Relaxed structures: YScAu2Ge2

In YScAu2Ge2, every Au atom was replaced by Cu or Ag. Each began in the structure of YScAu2Ge2, and the atoms and the lattice relaxed within its symmetry.

YScAu2Ge2 (P3m1), relaxed in LDA (GPAW):
{"group": "P3m1", "cell": {"a": 4.325, "c": 6.943}, "sites": [["Au", "1b", "1/3", "2/3", 0.3098], ["Au", "1c", "2/3", "1/3", 0.7784], ["Ge", "1b", "1/3", "2/3", 0.6971], ["Ge", "1c", "2/3", "1/3", 0.2132], ["Sc", "1a", 0, 0, 0.4987], ["Y", "1a", 0, 0, 0.9994]]}

YScAu2Ge2 (P3m1), relaxed in BEEF-vdW (VASP):
{"group": "P3m1", "cell": {"a": 4.448, "c": 7.135}, "sites": [["Au", "1b", "1/3", "2/3", 0.3087], ["Au", "1c", "2/3", "1/3", 0.7755], ["Ge", "1b", "1/3", "2/3", 0.6982], ["Ge", "1c", "2/3", "1/3", 0.2127], ["Sc", "1a", 0, 0, 0.5002], ["Y", "1a", 0, 0, 0.0014]]}

YScAu2Ge2 (P3m1), relaxed in HSE12s+SOC (our DFT code):
{"group": "P3m1", "cell": {"a": 4.371, "c": 7.111}, "sites": [["Au", "1b", "1/3", "2/3", 0.311], ["Au", "1c", "2/3", "1/3", 0.7743], ["Ge", "1b", "1/3", "2/3", 0.6973], ["Ge", "1c", "2/3", "1/3", 0.2142], ["Sc", "1a", 0, 0, 0.4994], ["Y", "1a", 0, 0, 0.0006]]}

YScAu2Ge2 (P3m1), relaxed in AM05 (SIESTA):
{"group": "P3m1", "cell": {"a": 4.381, "c": 6.987}, "sites": [["Au", "1b", "1/3", "2/3", 0.307], ["Au", "1c", "2/3", "1/3", 0.7778], ["Ge", "1b", "1/3", "2/3", 0.6981], ["Ge", "1c", "2/3", "1/3", 0.2139], ["Sc", "1a", 0, 0, 0.4995], ["Y", "1a", 0, 0, 0.0003]]}

YScCu2Ge2 (P3m1), relaxed in PBEsol (our DFT code):
{"group": "P3m1", "cell": {"a": 4.158, "c": 6.843}, "sites": [["Cu", "1b", "1/3", "2/3", 0.3113], ["Cu", "1c", "2/3", "1/3", 0.7573], ["Ge", "1b", "1/3", "2/3", 0.7036], ["Ge", "1c", "2/3", "1/3", 0.2342], ["Sc", "1a", 0, 0, 0.4947], ["Y", "1a", 0, 0, 0.9956]]}

YScCu2Ge2 (P3m1), relaxed in LDA (GPAW):
{"group": "P3m1", "cell": {"a": 4.118, "c": 6.762}, "sites": [["Cu", "1b", "1/3", "2/3", 0.3121], ["Cu", "1c", "2/3", "1/3", 0.7607], ["Ge", "1b", "1/3", "2/3", 0.7025], ["Ge", "1c", "2/3", "1/3", 0.2327], ["Sc", "1a", 0, 0, 0.494], ["Y", "1a", 0, 0, 0.9948]]}

YScCu2Ge2 (P3m1), relaxed in BEEF-vdW (VASP):
{"group": "P3m1", "cell": {"a": 4.236, "c": 6.946}, "sites": [["Cu", "1b", "1/3", "2/3", 0.3103], ["Cu", "1c", "2/3", "1/3", 0.7554], ["Ge", "1b", "1/3", "2/3", 0.7053], ["Ge", "1c", "2/3", "1/3", 0.2337], ["Sc", "1a", 0, 0, 0.4955], ["Y", "1a", 0, 0, 0.9966]]}

YScCu2Ge2 (P3m1), relaxed in HSE12s+SOC (our DFT code):
{"group": "P3m1", "cell": {"a": 4.209, "c": 6.971}, "sites": [["Cu", "1b", "1/3", "2/3", 0.3105], ["Cu", "1c", "2/3", "1/3", 0.7523], ["Ge", "1b", "1/3", "2/3", 0.7057], ["Ge", "1c", "2/3", "1/3", 0.2347], ["Sc", "1a", 0, 0, 0.4958], ["Y", "1a", 0, 0, 0.9976]]}

YScAg2Ge2 (P3m1), relaxed in PBEsol (our DFT code):
{"group": "P3m1", "cell": {"a": 4.378, "c": 6.97}, "sites": [["Ag", "1b", "1/3", "2/3", 0.3062], ["Ag", "1c", "2/3", "1/3", 0.7733], ["Ge", "1b", "1/3", "2/3", 0.6989], ["Ge", "1c", "2/3", "1/3", 0.2151], ["Sc", "1a", 0, 0, 0.5014], ["Y", "1a", 0, 0, 0.0018]]}

YScAg2Ge2 (P3m1), relaxed in LDA (GPAW):
{"group": "P3m1", "cell": {"a": 4.328, "c": 6.894}, "sites": [["Ag", "1b", "1/3", "2/3", 0.3069], ["Ag", "1c", "2/3", "1/3", 0.7749], ["Ge", "1b", "1/3", "2/3", 0.6982], ["Ge", "1c", "2/3", "1/3", 0.2147], ["Sc", "1a", 0, 0, 0.5008], ["Y", "1a", 0, 0, 0.0011]]}

YScAg2Ge2 (P3m1), relaxed in BEEF-vdW (VASP):
{"group": "P3m1", "cell": {"a": 4.475, "c": 7.094}, "sites": [["Ag", "1b", "1/3", "2/3", 0.3048], ["Ag", "1c", "2/3", "1/3", 0.7732], ["Ge", "1b", "1/3", "2/3", 0.6992], ["Ge", "1c", "2/3", "1/3", 0.2132], ["Sc", "1a", 0, 0, 0.503], ["Y", "1a", 0, 0, 0.0033]]}

YScAg2Ge2 (P3m1), relaxed in HSE06 (our DFT code):
{"group": "P3m1", "cell": {"a": 4.416, "c": 7.088}, "sites": [["Ag", "1b", "1/3", "2/3", 0.307], ["Ag", "1c", "2/3", "1/3", 0.7741], ["Ge", "1b", "1/3", "2/3", 0.6971], ["Ge", "1c", "2/3", "1/3", 0.2134], ["Sc", "1a", 0, 0, 0.5022], ["Y", "1a", 0, 0, 0.0029]]}

YScAg2Ge2 (P3m1), relaxed in HSE12s+SOC (our DFT code):
{"group": "P3m1", "cell": {"a": 4.419, "c": 7.099}, "sites": [["Ag", "1b", "1/3", "2/3", 0.307], ["Ag", "1c", "2/3", "1/3", 0.7733], ["Ge", "1b", "1/3", "2/3", 0.6977], ["Ge", "1c", "2/3", "1/3", 0.214], ["Sc", "1a", 0, 0, 0.5019], ["Y", "1a", 0, 0, 0.0028]]}

YScAg2Ge2 (P3m1), relaxed in AM05 (SIESTA):
{"group": "P3m1", "cell": {"a": 4.401, "c": 6.951}, "sites": [["Ag", "1b", "1/3", "2/3", 0.3053], ["Ag", "1c", "2/3", "1/3", 0.7732], ["Ge", "1b", "1/3", "2/3", 0.6997], ["Ge", "1c", "2/3", "1/3", 0.2149], ["Sc", "1a", 0, 0, 0.5017], ["Y", "1a", 0, 0, 0.0019]]}

YScCu2Ge2 (P3m1), held on the lattice of YScAu2Ge2, relaxed in r2SCAN (our DFT code):
{"group": "P3m1", "cell": {"a": 4.374, "c": 7.157}, "sites": [["Cu", "1b", "1/3", "2/3", 0.319], ["Cu", "1c", "2/3", "1/3", 0.7577], ["Ge", "1b", "1/3", "2/3", 0.6994], ["Ge", "1c", "2/3", "1/3", 0.2312], ["Sc", "1a", 0, 0, 0.4939], ["Y", "1a", 0, 0, 0.9955]]}

YScCu2Ge2 (P3m1), held on the lattice of YScAu2Ge2, relaxed in PBEsol (our DFT code):
{"group": "P3m1", "cell": {"a": 4.36, "c": 7.009}, "sites": [["Cu", "1b", "1/3", "2/3", 0.3165], ["Cu", "1c", "2/3", "1/3", 0.7593], ["Ge", "1b", "1/3", "2/3", 0.7006], ["Ge", "1c", "2/3", "1/3", 0.2316], ["Sc", "1a", 0, 0, 0.4939], ["Y", "1a", 0, 0, 0.9948]]}

YScCu2Ge2 (P3m1), held on the lattice of YScAu2Ge2, relaxed in LDA (GPAW):
{"group": "P3m1", "cell": {"a": 4.325, "c": 6.943}, "sites": [["Cu", "1b", "1/3", "2/3", 0.3175], ["Cu", "1c", "2/3", "1/3", 0.7629], ["Ge", "1b", "1/3", "2/3", 0.6995], ["Ge", "1c", "2/3", "1/3", 0.2301], ["Sc", "1a", 0, 0, 0.4929], ["Y", "1a", 0, 0, 0.9937]]}

YScCu2Ge2 (P3m1), held on the lattice of YScAu2Ge2, relaxed in BEEF-vdW (VASP):
{"group": "P3m1", "cell": {"a": 4.448, "c": 7.135}, "sites": [["Cu", "1b", "1/3", "2/3", 0.3149], ["Cu", "1c", "2/3", "1/3", 0.7605], ["Ge", "1b", "1/3", "2/3", 0.7018], ["Ge", "1c", "2/3", "1/3", 0.2289], ["Sc", "1a", 0, 0, 0.4947], ["Y", "1a", 0, 0, 0.9959]]}

YScCu2Ge2 (P3m1), held on the lattice of YScAu2Ge2, relaxed in HSE12s+SOC (our DFT code):
{"group": "P3m1", "cell": {"a": 4.371, "c": 7.111}, "sites": [["Cu", "1b", "1/3", "2/3", 0.3141], ["Cu", "1c", "2/3", "1/3", 0.7518], ["Ge", "1b", "1/3", "2/3", 0.7037], ["Ge", "1c", "2/3", "1/3", 0.2334], ["Sc", "1a", 0, 0, 0.4958], ["Y", "1a", 0, 0, 0.998]]}
